Relaxed structures: Mo4SSe7

Biaxial strain was applied to Mo4SSe7 in the (0001) plane. Positive strain is tensile. The atoms and the rest of the lattice relaxed, so that the only stress is the imposed one.

Mo4SSe7 (P3m1), -1.6% biaxial strain in the (0001) plane, relaxed in PBE+D3(BJ) (VASP):
{"group": "P3m1", "cell": {"a": 3.209, "c": 25.458}, "sites": [["Mo", "1a", 0, 0, 0.1265], ["Mo", "1a", 0, 0, 0.6223], ["Mo", "1c", "2/3", "1/3", 0.3793], ["Mo", "1c", "2/3", "1/3", 0.8744], ["S", "1a", 0, 0, 0.4395], ["Se", "1a", 0, 0, 0.312], ["Se", "1a", 0, 0, 0.8075], ["Se", "1a", 0, 0, 0.9411], ["Se", "1c", "2/3", "1/3", 0.0596], ["Se", "1c", "2/3", "1/3", 0.1933], ["Se", "1c", "2/3", "1/3", 0.5554], ["Se", "1c", "2/3", "1/3", 0.689]]}

Mo4SSe7 (P3m1), -0.8% biaxial strain in the (0001) plane, relaxed in PBE+D3(BJ) (VASP):
{"group": "P3m1", "cell": {"a": 3.235, "c": 25.373}, "sites": [["Mo", "1a", 0, 0, 0.1265], ["Mo", "1a", 0, 0, 0.6223], ["Mo", "1c", "2/3", "1/3", 0.3793], ["Mo", "1c", "2/3", "1/3", 0.8744], ["S", "1a", 0, 0, 0.4393], ["Se", "1a", 0, 0, 0.3122], ["Se", "1a", 0, 0, 0.8077], ["Se", "1a", 0, 0, 0.941], ["Se", "1c", "2/3", "1/3", 0.0598], ["Se", "1c", "2/3", "1/3", 0.1931], ["Se", "1c", "2/3", "1/3", 0.5556], ["Se", "1c", "2/3", "1/3", 0.6889]]}

Mo4SSe7 (P3m1), +0.8% biaxial strain in the (0001) plane, relaxed in PBE+D3(BJ) (VASP):
{"group": "P3m1", "cell": {"a": 3.287, "c": 25.211}, "sites": [["Mo", "1a", 0, 0, 0.1264], ["Mo", "1a", 0, 0, 0.6224], ["Mo", "1c", "2/3", "1/3", 0.3792], ["Mo", "1c", "2/3", "1/3", 0.8744], ["S", "1a", 0, 0, 0.439], ["Se", "1a", 0, 0, 0.3124], ["Se", "1a", 0, 0, 0.808], ["Se", "1a", 0, 0, 0.9407], ["Se", "1c", "2/3", "1/3", 0.0601], ["Se", "1c", "2/3", "1/3", 0.1927], ["Se", "1c", "2/3", "1/3", 0.556], ["Se", "1c", "2/3", "1/3", 0.6887]]}

Mo4SSe7 (P3m1), +1.6% biaxial strain in the (0001) plane, relaxed in PBE+D3(BJ) (VASP):
{"group": "P3m1", "cell": {"a": 3.313, "c": 25.131}, "sites": [["Mo", "1a", 0, 0, 0.1264], ["Mo", "1a", 0, 0, 0.6224], ["Mo", "1c", "2/3", "1/3", 0.3792], ["Mo", "1c", "2/3", "1/3", 0.8744], ["S", "1a", 0, 0, 0.4388], ["Se", "1a", 0, 0, 0.3125], ["Se", "1a", 0, 0, 0.8082], ["Se", "1a", 0, 0, 0.9406], ["Se", "1c", "2/3", "1/3", 0.0602], ["Se", "1c", "2/3", "1/3", 0.1926], ["Se", "1c", "2/3", "1/3", 0.5562], ["Se", "1c", "2/3", "1/3", 0.6885]]}

Mo4SSe7 (P3m1), +1.6% biaxial strain in the (0001) plane, other dimensions held, relaxed in PBE+D3(BJ) (VASP):
{"group": "P3m1", "cell": {"a": 3.313, "c": 25.29}, "sites": [["Mo", "1a", 0, 0, 0.1264], ["Mo", "1a", 0, 0, 0.6225], ["Mo", "1c", "2/3", "1/3", 0.3791], ["Mo", "1c", "2/3", "1/3", 0.8744], ["S", "1a", 0, 0, 0.4384], ["Se", "1a", 0, 0, 0.3128], ["Se", "1a", 0, 0, 0.8086], ["Se", "1a", 0, 0, 0.9402], ["Se", "1c", "2/3", "1/3", 0.0605], ["Se", "1c", "2/3", "1/3", 0.1922], ["Se", "1c", "2/3", "1/3", 0.5566], ["Se", "1c", "2/3", "1/3", 0.6883]]}
